Hexagonal MgPd2Cd3 from first principles

This crystal was built from MgPd2Zn3 (P6/mmm) by replacing Zn by Cd.

How was it computed?
The geometry is from r2SCAN (our DFT code, 500 eV cutoff) under symmetry constraints. Values from the hybrid HSE06 (our DFT code) and PBEsol (our DFT code) follow a separate relaxation.

Computing times, on virtual CPUs of a shared AMD EPYC server
Method | k-points | One run
r2SCAN (our DFT code) | 9×9×9 | 47 s on 1 CPU
PBEsol (our DFT code) | 9×9×9 | 32 s on 1 CPU
MGGAC (VASP) | 9×9×9 | not given
r2SCAN+SOC (our DFT code) | 9×9×9 | 54 s on 2 CPUs
HSE06 (our DFT code) | 7×7×7 | 39 s on 6 CPUs
HSEsol (our DFT code) | 7×7×7 | 39 s on 6 CPUs
One run is the wall time to compute the 6-atom cell from scratch, at fixed geometry with those k-points, plus any analysis of its bands, orbitals and charges, which differs between methods.

A machine-learned potential finds that this structure, once disturbed, distorts and gains at least 89 meV per atom. HSE06 tends to make a metal's bands too wide and its moments too large, so a GGA is often nearer to measurement. The density of states is a broadened average over interpolated bands, and can be 20% or more from the value at the Fermi level itself.

Where are the atoms?
data_MgPd2Cd3
_symmetry_space_group_name_H-M 'P6/mmm'
_symmetry_Int_Tables_number 191
_cell_length_a 5.542
_cell_length_b 5.542
_cell_length_c 4.529
_cell_angle_alpha 90
_cell_angle_beta 90
_cell_angle_gamma 120
loop_
_atom_site_label
_atom_site_fract_x
_atom_site_fract_y
_atom_site_fract_z
Mg1 0 0 0
Cd1 0 0.5 0.5
Pd1 0.3333 0.6667 0

What does the calculation predict?
Property | Method and value
Formation energy (eV/atom) | r2SCAN gives −0.232, HSE06 gives −0.326, PBEsol gives −0.220
Volume per atom (Å³) | r2SCAN gives 20.08, HSE06 gives 20.44, PBEsol gives 19.62
Bulk modulus (GPa) | HSE06 gives 77, PBEsol gives 90
Density of states at E_F (states/eV per atom) | r2SCAN gives 0.38, HSE06 gives 0.38, PBEsol gives 0.39
Shear modulus (GPa) | HSE06 gives 24, PBEsol gives 27
Debye temperature from elasticity (K) | HSE06 gives 216, PBEsol gives 226

It has no band gap in r2SCAN. It has none in HSE06 or HSEsol either.

What is known of its stability?
At 0 K, r2SCAN finds it unstable, with imaginary vibration at the zone centre (down to 45i cm⁻¹).